Relaxed structures: In2Te5

In In2Te5, every In atom was replaced by Al or Ga. Each began in the structure of In2Te5, and the atoms and the lattice relaxed within its symmetry.

In2Te5 (Cc), relaxed in BEEF-vdW (VASP):
{"group": "Cc", "cell": {"a": 4.446, "b": 17.249, "c": 14.254, "beta": 91.47}, "sites": [["In", "4a", 0.003, 0.004, 0.0005], ["In", "4a", 0.4888, 0.1122, 0.3372], ["Te", "4a", 0.008, 0.4015, 0.0424], ["Te", "4a", 0.0124, 0.2351, 0.771], ["Te", "4a", 0.037, 0.1579, 0.0632], ["Te", "4a", 0.4592, 0.196, 0.9163], ["Te", "4a", 0.4877, 0.4901, 0.7947]]}

In2Te5 (Cc), relaxed in r2SCAN+rVV10 (our DFT code):
{"group": "Cc", "cell": {"a": 4.341, "b": 16.602, "c": 13.628, "beta": 91.21}, "sites": [["In", "4a", 0.0006, 0.0031, 0.9954], ["In", "4a", 0.0127, 0.385, 0.1648], ["Te", "4a", 0.0131, 0.0098, 0.707], ["Te", "4a", 0.0264, 0.3058, 0.5854], ["Te", "4a", 0.4669, 0.34, 0.4322], ["Te", "4a", 0.488, 0.2696, 0.7364], ["Te", "4a", 0.4962, 0.102, 0.4535]]}

Al2Te5 (Cmc21), relaxed in r2SCAN+D3(BJ) (our DFT code):
{"group": "Cmc2_1", "cell": {"a": 4.164, "b": 16.019, "c": 13.802}, "sites": [["Al", "4a", 0, 0.1125, 0.1542], ["Al", "4a", 0, 0.4988, 0.5073], ["Te", "4a", 0, 0.0986, 0.9608], ["Te", "4a", 0, 0.1938, 0.5846], ["Te", "4a", 0, 0.2583, 0.2323], ["Te", "4a", 0, 0.3534, 0.9356], ["Te", "4a", 0, 0.4852, 0.6999]]}

Al2Te5 (Cmc21), relaxed in rVV10 (our DFT code):
{"group": "Cmc2_1", "cell": {"a": 4.246, "b": 16.173, "c": 13.714}, "sites": [["Al", "4a", 0, 0.1123, 0.3431], ["Al", "4a", 0, 0.4978, 0.9973], ["Te", "4a", 0, 0.1009, 0.5416], ["Te", "4a", 0, 0.1935, 0.9138], ["Te", "4a", 0, 0.2591, 0.2624], ["Te", "4a", 0, 0.3523, 0.5675], ["Te", "4a", 0, 0.4865, 0.7997]]}

Al2Te5 (started in Cmc21), relaxed in BEEF-vdW (VASP):
{"group": "Cc", "cell": {"a": 4.222, "b": 16.533, "c": 14.467, "beta": 90.0}, "sites": [["Al", "4a", 0.4994, 0.499, 0.5116], ["Al", "4a", 0.4995, 0.1111, 0.1518], ["Te", "4a", 0.4994, 0.2551, 0.2247], ["Te", "4a", 0.4994, 0.3565, 0.9406], ["Te", "4a", 0.4994, 0.0966, 0.9658], ["Te", "4a", 0.4995, 0.4844, 0.6972], ["Te", "4a", 0.4996, 0.1943, 0.583]]}

Al2Te5 (started in Cmc21), relaxed in HSE06+D3(BJ) (our DFT code):
{"group": "Cc", "cell": {"a": 4.096, "b": 15.407, "c": 13.272, "beta": 90.02}, "sites": [["Al", "4a", 0.4994, 0.1148, 0.3438], ["Al", "4a", 0.4996, 0.4995, 0.4951], ["Te", "4a", 0.4993, 0.4869, 0.7962], ["Te", "4a", 0.4993, 0.2646, 0.2605], ["Te", "4a", 0.4993, 0.1932, 0.9149], ["Te", "4a", 0.4996, 0.1007, 0.5436], ["Te", "4a", 0.4997, 0.3478, 0.5711]]}

Al2Te5 (started in Cmc21), relaxed in optB88-vdW (CP2K):
{"group": "Cc", "cell": {"a": 4.231, "b": 16.211, "c": 13.954, "beta": 90.01}, "sites": [["Al", "4a", 0.4994, 0.1128, 0.3443], ["Al", "4a", 0.4995, 0.4981, 0.9948], ["Te", "4a", 0.4994, 0.4859, 0.8016], ["Te", "4a", 0.4994, 0.2581, 0.2647], ["Te", "4a", 0.4994, 0.1934, 0.9148], ["Te", "4a", 0.4995, 0.1004, 0.5384], ["Te", "4a", 0.4996, 0.3542, 0.5666]]}

Ga2Te5 (started in Cmc21), relaxed in BEEF-vdW (VASP):
{"group": "Cc", "cell": {"a": 4.249, "b": 16.666, "c": 14.177, "beta": 90.0}, "sites": [["Ga", "4a", 0.4993, 0.1117, 0.3429], ["Ga", "4a", 0.4996, 0.4971, 0.9933], ["Te", "4a", 0.4993, 0.4851, 0.801], ["Te", "4a", 0.4994, 0.2577, 0.2735], ["Te", "4a", 0.4995, 0.193, 0.9173], ["Te", "4a", 0.4996, 0.3569, 0.562], ["Te", "4a", 0.4996, 0.0998, 0.5353]]}

Ga2Te5 (started in Cmc21), relaxed in HSE06+D3(BJ) (our DFT code):
{"group": "Cc", "cell": {"a": 4.106, "b": 15.519, "c": 13.04, "beta": 90.04}, "sites": [["Ga", "4a", 0.4992, 0.114, 0.3373], ["Ga", "4a", 0.4995, 0.4966, 0.0008], ["Te", "4a", 0.0004, 0.1492, 0.0735], ["Te", "4a", 0.4985, 0.1913, 0.9155], ["Te", "4a", 0.4992, 0.4888, 0.7961], ["Te", "4a", 0.4996, 0.106, 0.5425], ["Te", "4a", 0.4998, 0.2658, 0.2596]]}

Al2Te5 (Cc), held on the lattice of In2Te5, relaxed in r2SCAN+D3(BJ) (our DFT code):
{"group": "Cc", "cell": {"a": 4.345, "b": 16.643, "c": 13.65, "beta": 91.32}, "sites": [["Al", "4a", 0.0079, 0.0005, 0.9933], ["Al", "4a", 0.4972, 0.1094, 0.3464], ["Te", "4a", 0.0112, 0.4099, 0.041], ["Te", "4a", 0.0153, 0.1456, 0.0591], ["Te", "4a", 0.4758, 0.1965, 0.9145], ["Te", "4a", 0.4942, 0.4811, 0.7996], ["Te", "4a", 0.4945, 0.2518, 0.2716]]}

Al2Te5 (Cc), held on the lattice of In2Te5, relaxed in rVV10 (our DFT code):
{"group": "Cc", "cell": {"a": 4.425, "b": 16.74, "c": 13.613, "beta": 90.54}, "sites": [["Al", "4a", 0.0022, 0.0007, 0.9973], ["Al", "4a", 0.4978, 0.1091, 0.3442], ["Te", "4a", 0.0035, 0.4082, 0.0432], ["Te", "4a", 0.005, 0.1481, 0.0621], ["Te", "4a", 0.4941, 0.1967, 0.9128], ["Te", "4a", 0.4967, 0.483, 0.7992], ["Te", "4a", 0.4969, 0.2527, 0.2664]]}

Al2Te5 (Cc), held on the lattice of In2Te5, relaxed in BEEF-vdW (VASP):
{"group": "Cc", "cell": {"a": 4.447, "b": 17.251, "c": 14.246, "beta": 91.54}, "sites": [["Al", "4a", 0.0116, 0.0001, 0.4884], ["Al", "4a", 0.4998, 0.11, 0.8499], ["Te", "4a", 0.0157, 0.413, 0.5371], ["Te", "4a", 0.0169, 0.1417, 0.5531], ["Te", "4a", 0.4702, 0.1958, 0.4156], ["Te", "4a", 0.4933, 0.2498, 0.7794], ["Te", "4a", 0.4962, 0.4768, 0.3018]]}

Al2Te5 (Cc), held on the lattice of In2Te5, relaxed in r2SCAN+rVV10 (our DFT code):
{"group": "Cc", "cell": {"a": 4.341, "b": 16.602, "c": 13.627, "beta": 91.21}, "sites": [["Al", "4a", 0.0066, 0.0004, 0.9938], ["Al", "4a", 0.4968, 0.1098, 0.346], ["Te", "4a", 0.0096, 0.4091, 0.0413], ["Te", "4a", 0.0139, 0.146, 0.0597], ["Te", "4a", 0.48, 0.1963, 0.9143], ["Te", "4a", 0.4941, 0.4814, 0.7994], ["Te", "4a", 0.4951, 0.2527, 0.2707]]}

Al2Te5 (Cc), held on the lattice of In2Te5, relaxed in HSE06+D3(BJ) (our DFT code):
{"group": "Cc", "cell": {"a": 4.282, "b": 16.06, "c": 13.161, "beta": 91.39}, "sites": [["Al", "4a", 0.0086, 0.0006, 0.4984], ["Al", "4a", 0.4961, 0.1109, 0.3429], ["Te", "4a", 0.0014, 0.2432, 0.7629], ["Te", "4a", 0.0115, 0.4045, 0.0446], ["Te", "4a", 0.0257, 0.1491, 0.0659], ["Te", "4a", 0.4595, 0.1952, 0.913], ["Te", "4a", 0.4935, 0.484, 0.7976]]}
